Computed properties of LuPtNiSi2 (I4mm)

LuPtNiSi2 was built from LaPtNiSi2 (I4mm; itself made from LaPt2Si2 by substitution) by replacing La by Lu.

Method
Structure relaxed by PBEsol in the program VASP. Relaxed separately: the machine-learned potential MACE-MPA-0 and LDA (GPAW).

Computing times, on virtual CPUs of a shared server
Method | k-points | One run
PBEsol (VASP) | 10×10×10 | not given
LDA (GPAW) | 10×10×10 | 2.7 min on 8 CPUs
SCAN (GPAW) | 10×10×10 | 14 min on 8 CPUs
MACE-MPA-0 | n/a | under 1 s on 1 CPU
One run is the wall time to compute the 5-atom cell from scratch, at fixed geometry with those k-points, plus any analysis of its bands, orbitals and charges, which differs between methods.

The density of states is a broadened average over interpolated bands, and can be 20% or more from the value at the Fermi level itself. The properties listed below are for a state with no moment on Ni.

Structure
data_LuPtNiSi2
_symmetry_space_group_name_H-M 'I4mm'
_symmetry_Int_Tables_number 107
_cell_length_a 3.904
_cell_length_b 3.904
_cell_length_c 10.166
_cell_angle_alpha 90
_cell_angle_beta 90
_cell_angle_gamma 90
loop_
_atom_site_label
_atom_site_fract_x
_atom_site_fract_y
_atom_site_fract_z
Si1 0 0.5 0.259
Ni1 0 0 0.3722
Lu1 0 0 0.9909
Pt1 0 0 0.619

Stability
At 0 K, local-orbital revPBE in the program SIESTA finds no imaginary vibration at the zone centre.

Properties
Property | PBEsol | MACE-MPA-0 | LDA
Formation energy (eV/atom) | −0.874 | −0.830 | −0.843
Volume per atom (Å³) | 15.49 | 15.85 | 15.17
Bulk modulus (GPa) | n/a | 149 | n/a
Density of states at E_F (states/eV per atom) | 0.42 | n/a | 0.40
Highest phonon at Γ (cm⁻¹) | n/a | 351 | n/a

It has no band gap in PBEsol.